Crystal record: Pt2Cd3 (P-3m1)

Pt2Cd3 was modelled from Pd2In3 (P-3m1) by replacing In by Ga, then replacing Ga by Cd, then replacing Pd by Pt.

Structure relaxed by r2SCAN in our DFT code. Relaxed separately: the hybrid HSE06 (our DFT code), PBEsol (our DFT code) and the machine-learned potential PET-OMat-S.

Computing times, on virtual CPUs of a shared AMD EPYC server
Method | k-points | One run
r2SCAN (our DFT code) | 10×10×7 | 44 s on 1 CPU
PBEsol (our DFT code) | 10×10×7 | 30 s on 1 CPU
MS-B86bl (VASP) | 10×10×7 | not given
r2SCAN+rVV10 (our DFT code) | 10×10×7 | 27 s on 1 CPU
HSE03 (our DFT code) | 8×8×6 | 36 s on 6 CPUs
HSE06 (our DFT code) | 8×8×6 | 43 s on 6 CPUs
PET-OMat-S | n/a | under 1 s on 1 CPU
One run is the wall time to compute the 5-atom cell from scratch, at fixed geometry with those k-points, plus any analysis of its bands, orbitals and charges, which differs between methods.

HSE06 tends to make a metal's bands too wide and its moments too large, so a GGA is often nearer to measurement. The density of states is a broadened average over interpolated bands, and can be 20% or more from the value at the Fermi level itself.

{"space_group": "P-3m1 (No. 164)", "abc_angstrom": [4.559, 4.559, 5.502], "angles": [90, 90, 120], "sites": [["Pt", "2d", 0.3333, 0.6667, 0.1459], ["Cd", "1a", 0, 0, 0], ["Cd", "2d", 0.6667, 0.3333, 0.3589]]}

At 0 K, r2SCAN finds no imaginary vibration at the zone centre.

Property | r2SCAN | HSE06 | PBEsol | PET-OMat-S
Formation energy (eV/atom) | −0.331 | −0.373 | −0.237 | −0.260
Volume per atom (Å³) | 19.81 | 20.00 | 19.36 | 20.51
Bulk modulus (GPa) | n/a | 107 | 120 | 101
Density of states at E_F (states/eV per atom) | 0.35 | 0.30 | 0.38 | n/a
Shear modulus (GPa) | n/a | 27 | 28 | 26
Debye temperature from elasticity (K) | n/a | 186 | 187 | 184
Highest phonon at Γ (cm⁻¹) | 175 | 174 | 185 | 169

It has no band gap in r2SCAN. It has none in HSE03 or HSE06 either.